Relaxed structures: Cd2Zn3S5

One point defect at a time was put into Cd2Zn3S5: S vacancy (site 5 of 5); Zn vacancy (site 2 of 3); S-on-Cd antisite (site 1 of 2). The perfect cell has 30 atoms. Its lattice was held, and the atoms relaxed.

Cd2Zn3S5 (Cm), relaxed in PBE (VASP):
{"group": "Cm", "cell": {"a": 6.88, "b": 3.972, "c": 16.587, "beta": 97.95}, "sites": [["Cd", "2a", 0.1356, 0, 0.4065], ["Cd", "2a", 0.2296, 0.5, 0.1882], ["S", "2a", 0.0841, 0, 0.2517], ["S", "2a", 0.1775, 0.5, 0.0327], ["S", "2a", 0.2189, 0, 0.6567], ["S", "2a", 0.4481, 0.5, 0.8447], ["S", "2a", 0.4898, 0, 0.4692], ["Zn", "2a", 0.0373, 0.5, 0.6122], ["Zn", "2a", 0.2666, 0, 0.8001], ["Zn", "2a", 0.4959, 0.5, 0.988]]}

A neutral S vacancy (site 5 of 5) in Cd2Zn3S5 (Cm), 30-atom cell, relaxed in PBE (VASP):
29
Lattice="0 -6.8802 0 -5.9584 3.4401 0 1.9861 -1.1467 -16.4277" pbc="T T T"
Zn -0.022 -4.782 -16.318
Zn -1.962 -1.343 -16.326
Zn -3.971 1.892 -15.77
S 0.025 -4.567 -13.939
S -2.006 -1.127 -13.944
Zn -3.97 0.569 -13.575
Zn -0.45 -6.608 -13.017
Zn -1.536 -3.168 -13.022
S -3.977 0.174 -11.019
S -0.004 -6.784 -10.778
S -1.99 -3.345 -10.786
Zn -3.973 -2.078 -10.158
Zn 0.058 -2.231 -10.051
Zn -2.057 -5.667 -10.049
S -3.958 -2.228 -7.79
S -2.025 -5.707 -7.715
S 0.014 -2.269 -7.717
Cd 0.016 -6.822 -6.728
Cd -1.998 -3.401 -6.678
Cd -3.988 0.007 -6.608
S 0.004 -0.079 -4.184
S -1.951 -3.564 -4.13
S -4.006 -0.127 -4.081
Cd -1.957 -1.253 -3.105
Cd -3.984 2.207 -3.103
Cd -0.011 -4.748 -2.948
S -1.965 -1.341 -0.554
S -3.989 2.102 -0.553
S -0.001 -4.881 -0.382

A neutral Zn vacancy (site 2 of 3) in Cd2Zn3S5 (Cm), 30-atom cell, spin-polarized, relaxed in PBE (VASP):
29
Lattice="0 -6.8802 0 -5.9584 3.4401 0 1.9861 -1.1467 -16.4277" pbc="T T T"
Zn 0.003 -4.585 -16.167
Zn -1.992 -1.143 -16.174
Zn -3.972 2.29 -16.167
S -0.082 -4.636 -13.859
S -3.971 -4.491 -13.859
S -1.892 -1.201 -13.866
Zn 0.004 -6.88 -13.159
Zn -1.985 -3.443 -13.159
S -1.987 -3.44 -10.78
S -3.972 0 -10.816
S -0.001 0.001 -10.78
Zn -3.973 -2.256 -10.117
Zn 0.031 -2.311 -10.119
Zn -2.019 1.129 -10.117
S -3.973 -2.282 -7.726
S 0.01 -2.299 -7.727
S -1.996 1.141 -7.726
Cd -1.986 -3.44 -6.698
Cd -3.972 0 -6.661
Cd 0 0 -6.698
S -0.002 -6.878 -4.149
S -1.989 -3.439 -4.149
S -3.971 -0.001 -4.124
Cd -3.976 -4.58 -3.071
Cd -0.008 -4.587 -3.071
Cd -1.978 -1.151 -3.068
S -0.003 -4.578 -0.528
S -1.978 -1.151 -0.527
S -3.981 2.291 -0.528

A neutral S-on-Cd antisite (site 1 of 2) in Cd2Zn3S5 (Cm), 30-atom cell, relaxed in PBE (VASP):
30
Lattice="0 -6.8802 0 -5.9584 3.4401 0 1.9861 -1.1467 -16.4277" pbc="T T T"
Zn -0.065 -4.604 -16.221
Zn -2.004 -1.082 -16.221
Zn -3.968 2.291 -16.206
S -0.04 -4.555 -13.854
S -2.034 -1.128 -13.854
S -4.033 2.328 -13.845
Zn -2.039 -3.412 -13.147
Zn -4.023 0.031 -13.147
Zn -0.058 0.033 -13.146
S -2.081 -3.382 -10.779
S -0.086 0.049 -10.784
S -4.07 0.054 -10.779
Zn -4.071 -2.235 -10.059
Zn -0.1 -2.237 -10.059
Zn -2.074 1.197 -10.109
S -2.108 1.217 -7.761
S -4.166 -2.202 -7.693
S -0.176 -2.171 -7.693
Cd -2.176 -3.372 -6.778
Cd -4.126 0.131 -6.778
Cd -0.202 0.117 -6.582
S -1.851 -3.709 -4.189
S 0.247 -0.143 -4.171
S -3.672 0.017 -4.189
S -3.138 1.812 -3.119
Cd 0.225 -4.81 -3.033
Cd -1.68 -1.23 -3.033
S -0.002 -4.571 -0.527
S -2.001 -1.153 -0.527
S -4.011 2.316 -0.451
